CoSnF6 (Fm-3m)

This crystal was derived from CoZrF6 (Fm-3m) by replacing Zr by Sn.

r2SCAN: meta-GGA DFT (our DFT code), gave the structure
PBEsol: plane-wave DFT (our DFT code), relaxed for itself
PET-OMat-S: machine-learned potential, relaxed for itself

Computing times, on virtual CPUs of a shared Intel Xeon (Granite Rapids) server
Method | k-points | One run
r2SCAN (our DFT code) | 8×8×8 | 2.4 min on 1 CPU
r2SCAN (VASP) | 8×8×8 | not given
PBEsol (our DFT code) | 8×8×8 | 86 s on 1 CPU
r2SCAN+rVV10 (our DFT code) | 8×8×8 | 2 min on 1 CPU
HSE06 (VASP) | 4×4×4 | not given
PET-OMat-S | n/a | under 1 s on 1 CPU
One run is the wall time to compute the 8-atom cell from scratch, at fixed geometry with those k-points, plus any analysis of its bands, orbitals and charges, which differs between methods.

A machine-learned potential finds that this structure, once disturbed, distorts and gains at least 17 meV per atom. r2SCAN often misses the gap of magnetic compounds like this one. The spins were started parallel, and another order may lie lower. A review of the runs doubts the band gap, as the run may have ended in a false, metastable or unconverged electronic or spin state.

Property | Method and value
Formation energy (eV/atom) | r2SCAN gives −2.457, PBEsol gives −2.125
Spin moment per atom (μB) | r2SCAN gives 0.38, PBEsol gives 0.38
Volume per atom (Å³) | r2SCAN gives 15.78, PBEsol gives 15.78, PET-OMat-S gives 16.52
Bulk modulus (GPa) | PET-OMat-S gives 77

It has no band gap in r2SCAN, and the states at the Fermi level are mainly Co d.

A sample of this composition has been made, with a cell that fits R-3 (Hoppe et al., 1972).

At 0 K, PET-OMat-S finds it unstable, with imaginary vibration at the zone centre (down to 56i cm⁻¹).

The crystal is cubic (Fm-3m). Its primitive cell in JSON:
{"lattice_angstrom": [[0.0, 3.9813, 3.9813], [3.9813, 0.0, 3.9813], [3.9813, 3.9813, 0.0]], "species": ["F", "F", "F", "F", "F", "F", "Co", "Sn"], "fractional": [[0.2529, 0.2529, 0.7471], [0.7471, 0.7471, 0.2529], [0.2529, 0.7471, 0.7471], [0.2529, 0.7471, 0.2529], [0.7471, 0.2529, 0.2529], [0.7471, 0.2529, 0.7471], [0.0, 0.0, 0.0], [0.5, 0.5, 0.5]]}